Relaxed structures: NbW2Mo5

One point defect at a time was put into NbW2Mo5: Mo vacancy (next to 2 Mo, 2 Nb and 4 W); Mo-on-W antisite. The perfect cell has 32 atoms. Its lattice was held, and the atoms relaxed.

A neutral Mo vacancy (next to 2 Mo, 2 Nb and 4 W) in NbW2Mo5 (I4/mmm), 32-atom cell, relaxed in r2SCAN:
{"group": "C2/m", "cell": {"a": 15.534, "b": 8.971, "c": 8.971, "beta": 125.27}, "sites": [["Mo", "2b", 0, 0.5, 0], ["Mo", "2c", 0, 0, 0.5], ["Mo", "2d", 0, 0.5, 0.5], ["Mo", "4e", 0.25, 0.25, 0], ["Mo", "4f", 0.25, 0.25, 0.5], ["Mo", "4i", 0.1246, 0, 0.877], ["Mo", "4i", 0.1254, 0.5, 0.3757], ["Mo", "4i", 0.2482, 0, 0.247], ["Mo", "4i", 0.2498, 0, 0.7494], ["Mo", "8j", 0.0006, 0.2487, 0.7527], ["Nb", "4i", 0.1224, 0, 0.3668], ["Nb", "4i", 0.1253, 0.5, 0.8756], ["W", "8j", 0.1239, 0.2488, 0.1233], ["W", "8j", 0.1251, 0.2492, 0.6247]]}

A neutral Mo vacancy (next to 2 Mo, 2 Nb and 4 W) in NbW2Mo5 (I4/mmm), 32-atom cell, relaxed in PBEsol:
{"group": "C2/m", "cell": {"a": 15.432, "b": 8.912, "c": 8.912, "beta": 125.28}, "sites": [["Mo", "2b", 0, 0.5, 0], ["Mo", "2c", 0, 0, 0.5], ["Mo", "2d", 0, 0.5, 0.5], ["Mo", "4e", 0.25, 0.25, 0], ["Mo", "4f", 0.25, 0.25, 0.5], ["Mo", "4i", 0.1245, 0, 0.877], ["Mo", "4i", 0.1253, 0.5, 0.3757], ["Mo", "4i", 0.2484, 0, 0.2473], ["Mo", "4i", 0.2498, 0, 0.7494], ["Mo", "8j", 0.0005, 0.2488, 0.7524], ["Nb", "4i", 0.1224, 0, 0.367], ["Nb", "4i", 0.1252, 0.5, 0.8755], ["W", "8j", 0.1238, 0.2485, 0.1233], ["W", "8j", 0.1251, 0.2494, 0.6247]]}

A neutral Mo-on-W antisite in NbW2Mo5 (I4/mmm), 32-atom cell, relaxed in r2SCAN:
{"group": "Fmmm", "cell": {"a": 12.682, "b": 12.687, "c": 12.687}, "sites": [["Mo", "4a", 0, 0, 0], ["Mo", "8e", 0.25, 0.25, 0], ["Mo", "8i", 0, 0, 0.2501], ["Mo", "32p", 0.1249, 0.1249, 0.1249], ["Mo", "32p", 0.125, 0.125, 0.375], ["Nb", "8d", 0.25, 0, 0.25], ["Nb", "8h", 0, 0.2499, 0.5], ["W", "4b", 0, 0, 0.5], ["W", "8c", 0, 0.25, 0.25], ["W", "8f", 0.25, 0.25, 0.25], ["W", "8g", 0.2498, 0, 0.5]]}

A neutral Mo-on-W antisite in NbW2Mo5 (I4/mmm), 32-atom cell, relaxed in PBEsol:
{"group": "Fmmm", "cell": {"a": 12.598, "b": 12.604, "c": 12.604}, "sites": [["Mo", "4a", 0, 0, 0], ["Mo", "8e", 0.25, 0.25, 0], ["Mo", "8i", 0, 0, 0.25], ["Mo", "32p", 0.1249, 0.1249, 0.1249], ["Mo", "32p", 0.125, 0.125, 0.375], ["Nb", "8d", 0.25, 0, 0.25], ["Nb", "8h", 0, 0.2499, 0.5], ["W", "4b", 0, 0, 0.5], ["W", "8c", 0, 0.25, 0.25], ["W", "8f", 0.25, 0.25, 0.25], ["W", "8g", 0.2499, 0, 0.5]]}
